Relaxed structures: Cd3S2Te

In Cd3S2Te, one Cd atom in 18 (next to 1 S and 3 Te) was replaced by Ga or In. All runs used one cell of 36 atoms, in which the atoms and the lattice relaxed.

Cd3S2Te (P63mc), relaxed in SCAN+rVV10 (VASP):
{"group": "P6_3mc", "cell": {"a": 4.282, "c": 21.087}, "sites": [["Cd", "2b", "1/3", "2/3", 0.0003], ["Cd", "2b", "1/3", "2/3", 0.3453], ["Cd", "2b", "1/3", "2/3", 0.6559], ["S", "2b", "1/3", "2/3", 0.1209], ["S", "2b", "1/3", "2/3", 0.4654], ["Te", "2b", "1/3", "2/3", 0.7891]]}

Cd3S2Te (P63mc), relaxed in r2SCAN+D3(BJ)+SOC (our DFT code):
{"group": "P6_3mc", "cell": {"a": 4.29, "c": 21.046}, "sites": [["Cd", "2b", "1/3", "2/3", 0], ["Cd", "2b", "1/3", "2/3", 0.345], ["Cd", "2b", "1/3", "2/3", 0.6539], ["S", "2b", "1/3", "2/3", 0.534], ["S", "2b", "1/3", "2/3", 0.8793], ["Te", "2b", "1/3", "2/3", 0.2109]]}

Ga substituting for Cd (next to 1 S and 3 Te) in Cd3S2Te (P63mc), 1 in 18, relaxed in r2SCAN (our DFT code):
{"group": "P31m", "cell": {"a": 7.477, "c": 21.146}, "sites": [["Cd", "1a", 0, 0, 0.002], ["Cd", "1a", 0, 0, 0.3421], ["Cd", "2b", "1/3", "2/3", 0.3459], ["Cd", "2b", "1/3", "2/3", 0.6519], ["Cd", "2b", "1/3", "2/3", 0.999], ["Cd", "3c", 0, 0.6638, 0.1535], ["Cd", "3c", 0, 0.6676, 0.5003], ["Cd", "3c", 0, 0.6694, 0.8481], ["Ga", "1a", 0, 0, 0.6552], ["S", "1a", 0, 0, 0.5454], ["S", "1a", 0, 0, 0.8798], ["S", "2b", "1/3", "2/3", 0.5336], ["S", "2b", "1/3", "2/3", 0.8764], ["S", "3c", 0, 0.6652, 0.033], ["S", "3c", 0, 0.6697, 0.3805], ["Te", "1a", 0, 0, 0.2083], ["Te", "2b", "1/3", "2/3", 0.2112], ["Te", "3c", 0, 0.6825, 0.7077]]}

Ga substituting for Cd (next to 1 S and 3 Te) in Cd3S2Te (P63mc), 1 in 18, relaxed in PBEsol (our DFT code):
{"group": "P31m", "cell": {"a": 7.399, "c": 20.965}, "sites": [["Cd", "1a", 0, 0, 0.6578], ["Cd", "1a", 0, 0, 0.9979], ["Cd", "2b", "1/3", "2/3", 0.001], ["Cd", "2b", "1/3", "2/3", 0.3481], ["Cd", "2b", "1/3", "2/3", 0.6542], ["Cd", "3c", 0, 0.3306, 0.1523], ["Cd", "3c", 0, 0.3323, 0.4996], ["Cd", "3c", 0, 0.3361, 0.8466], ["Ga", "1a", 0, 0, 0.3449], ["S", "1a", 0, 0, 0.1201], ["S", "1a", 0, 0, 0.4556], ["S", "2b", "1/3", "2/3", 0.1236], ["S", "2b", "1/3", "2/3", 0.4664], ["S", "3c", 0, 0.3305, 0.6196], ["S", "3c", 0, 0.3348, 0.9669], ["Te", "1a", 0, 0, 0.7914], ["Te", "2b", "1/3", "2/3", 0.7886], ["Te", "3c", 0, 0.3191, 0.2918]]}

Ga substituting for Cd (next to 1 S and 3 Te) in Cd3S2Te (P63mc), 1 in 18, relaxed in r2SCAN+D3(BJ)+SOC (our DFT code):
{"group": "P31m", "cell": {"a": 7.432, "c": 21.02}, "sites": [["Cd", "1a", 0, 0, 0.6581], ["Cd", "1a", 0, 0, 0.9978], ["Cd", "2b", "1/3", "2/3", 0.0012], ["Cd", "2b", "1/3", "2/3", 0.3481], ["Cd", "2b", "1/3", "2/3", 0.6538], ["Cd", "3c", 0, 0.3306, 0.1519], ["Cd", "3c", 0, 0.3317, 0.4995], ["Cd", "3c", 0, 0.3367, 0.8468], ["Ga", "1a", 0, 0, 0.3445], ["S", "1a", 0, 0, 0.1202], ["S", "1a", 0, 0, 0.4546], ["S", "2b", "1/3", "2/3", 0.1239], ["S", "2b", "1/3", "2/3", 0.4665], ["S", "3c", 0, 0.3301, 0.6196], ["S", "3c", 0, 0.3349, 0.9673], ["Te", "1a", 0, 0, 0.7919], ["Te", "2b", "1/3", "2/3", 0.7885], ["Te", "3c", 0, 0.318, 0.2919]]}

Ga substituting for Cd (next to 1 S and 3 Te) in Cd3S2Te (P63mc), 1 in 18, relaxed in HSE06 (our DFT code):
{"group": "P31m", "cell": {"a": 7.482, "c": 21.207}, "sites": [["Cd", "1a", 0, 0, 0.0016], ["Cd", "1a", 0, 0, 0.3425], ["Cd", "2b", "1/3", "2/3", 0.3453], ["Cd", "2b", "1/3", "2/3", 0.652], ["Cd", "2b", "1/3", "2/3", 0.9991], ["Cd", "3c", 0, 0.6646, 0.1539], ["Cd", "3c", 0, 0.6665, 0.5], ["Cd", "3c", 0, 0.6691, 0.8477], ["Ga", "1a", 0, 0, 0.6545], ["S", "1a", 0, 0, 0.5449], ["S", "1a", 0, 0, 0.8798], ["S", "2b", "1/3", "2/3", 0.5339], ["S", "2b", "1/3", "2/3", 0.877], ["S", "3c", 0, 0.6656, 0.0338], ["S", "3c", 0, 0.6691, 0.3803], ["Te", "1a", 0, 0, 0.209], ["Te", "2b", "1/3", "2/3", 0.211], ["Te", "3c", 0, 0.6829, 0.7073]]}

In substituting for Cd (next to 1 S and 3 Te) in Cd3S2Te (P63mc), 1 in 18, relaxed in r2SCAN (our DFT code):
{"group": "P31m", "cell": {"a": 7.498, "c": 21.255}, "sites": [["Cd", "1a", 0, 0, 0.0019], ["Cd", "1a", 0, 0, 0.3426], ["Cd", "2b", "1/3", "2/3", 0.0011], ["Cd", "2b", "1/3", "2/3", 0.3438], ["Cd", "2b", "1/3", "2/3", 0.6506], ["Cd", "3c", 0, 0.3325, 0.8506], ["Cd", "3c", 0, 0.3342, 0.1537], ["Cd", "3c", 0, 0.3353, 0.4978], ["In", "1a", 0, 0, 0.6554], ["S", "1a", 0, 0, 0.5372], ["S", "1a", 0, 0, 0.8801], ["S", "2b", "1/3", "2/3", 0.5329], ["S", "2b", "1/3", "2/3", 0.8794], ["S", "3c", 0, 0.3322, 0.3785], ["S", "3c", 0, 0.3336, 0.0337], ["Te", "1a", 0, 0, 0.209], ["Te", "2b", "1/3", "2/3", 0.2099], ["Te", "3c", 0, 0.3347, 0.7113]]}

In substituting for Cd (next to 1 S and 3 Te) in Cd3S2Te (P63mc), 1 in 18, relaxed in PBEsol (our DFT code):
{"group": "P31m", "cell": {"a": 7.42, "c": 21.072}, "sites": [["Cd", "1a", 0, 0, 0.6574], ["Cd", "1a", 0, 0, 0.9981], ["Cd", "2b", "1/3", "2/3", 0.3496], ["Cd", "2b", "1/3", "2/3", 0.6563], ["Cd", "2b", "1/3", "2/3", 0.9989], ["Cd", "3c", 0, 0.3324, 0.1498], ["Cd", "3c", 0, 0.3342, 0.8464], ["Cd", "3c", 0, 0.335, 0.5021], ["In", "1a", 0, 0, 0.3444], ["S", "1a", 0, 0, 0.1199], ["S", "1a", 0, 0, 0.4633], ["S", "2b", "1/3", "2/3", 0.1206], ["S", "2b", "1/3", "2/3", 0.4673], ["S", "3c", 0, 0.3323, 0.6216], ["S", "3c", 0, 0.3336, 0.9661], ["Te", "1a", 0, 0, 0.7907], ["Te", "2b", "1/3", "2/3", 0.7899], ["Te", "3c", 0, 0.3365, 0.2883]]}

In substituting for Cd (next to 1 S and 3 Te) in Cd3S2Te (P63mc), 1 in 18, relaxed in SCAN+rVV10 (VASP):
{"group": "P31m", "cell": {"a": 7.442, "c": 21.175}, "sites": [["Cd", "1a", 0, 0, 0.6573], ["Cd", "1a", 0, 0, 0.9968], ["Cd", "2b", "1/3", "2/3", 0.0004], ["Cd", "2b", "1/3", "2/3", 0.3494], ["Cd", "2b", "1/3", "2/3", 0.6564], ["Cd", "3c", 0, 0.331, 0.1512], ["Cd", "3c", 0, 0.3348, 0.8455], ["Cd", "3c", 0, 0.3354, 0.5015], ["In", "1a", 0, 0, 0.3448], ["S", "1a", 0, 0, 0.119], ["S", "1a", 0, 0, 0.4627], ["S", "2b", "1/3", "2/3", 0.1219], ["S", "2b", "1/3", "2/3", 0.4669], ["S", "3c", 0, 0.3323, 0.6211], ["S", "3c", 0, 0.3348, 0.9658], ["Te", "1a", 0, 0, 0.7905], ["Te", "2b", "1/3", "2/3", 0.7894], ["Te", "3c", 0, 0.3351, 0.2889]]}

In substituting for Cd (next to 1 S and 3 Te) in Cd3S2Te (P63mc), 1 in 18, relaxed in r2SCAN+D3(BJ)+SOC (our DFT code):
{"group": "P31m", "cell": {"a": 7.453, "c": 21.131}, "sites": [["Cd", "1a", 0, 0, 0.002], ["Cd", "1a", 0, 0, 0.3426], ["Cd", "2b", "1/3", "2/3", 0.0011], ["Cd", "2b", "1/3", "2/3", 0.3439], ["Cd", "2b", "1/3", "2/3", 0.6506], ["Cd", "3c", 0, 0.6652, 0.4979], ["Cd", "3c", 0, 0.6657, 0.1534], ["Cd", "3c", 0, 0.6675, 0.8507], ["In", "1a", 0, 0, 0.6556], ["S", "1a", 0, 0, 0.5371], ["S", "1a", 0, 0, 0.88], ["S", "2b", "1/3", "2/3", 0.5327], ["S", "2b", "1/3", "2/3", 0.8792], ["S", "3c", 0, 0.6663, 0.0334], ["S", "3c", 0, 0.6678, 0.3784], ["Te", "1a", 0, 0, 0.2091], ["Te", "2b", "1/3", "2/3", 0.21], ["Te", "3c", 0, 0.6648, 0.7118]]}

In substituting for Cd (next to 1 S and 3 Te) in Cd3S2Te (P63mc), 1 in 18, relaxed in HSE06 (our DFT code):
{"group": "P31m", "cell": {"a": 7.503, "c": 21.312}, "sites": [["Cd", "1a", 0, 0, 0.0016], ["Cd", "1a", 0, 0, 0.3427], ["Cd", "2b", "1/3", "2/3", 0.001], ["Cd", "2b", "1/3", "2/3", 0.3434], ["Cd", "2b", "1/3", "2/3", 0.6507], ["Cd", "3c", 0, 0.6642, 0.4976], ["Cd", "3c", 0, 0.6662, 0.1541], ["Cd", "3c", 0, 0.6674, 0.85], ["In", "1a", 0, 0, 0.6549], ["S", "1a", 0, 0, 0.5371], ["S", "1a", 0, 0, 0.8803], ["S", "2b", "1/3", "2/3", 0.5332], ["S", "2b", "1/3", "2/3", 0.8797], ["S", "3c", 0, 0.6665, 0.0345], ["S", "3c", 0, 0.6675, 0.3784], ["Te", "1a", 0, 0, 0.2094], ["Te", "2b", "1/3", "2/3", 0.2098], ["Te", "3c", 0, 0.6662, 0.7109]]}
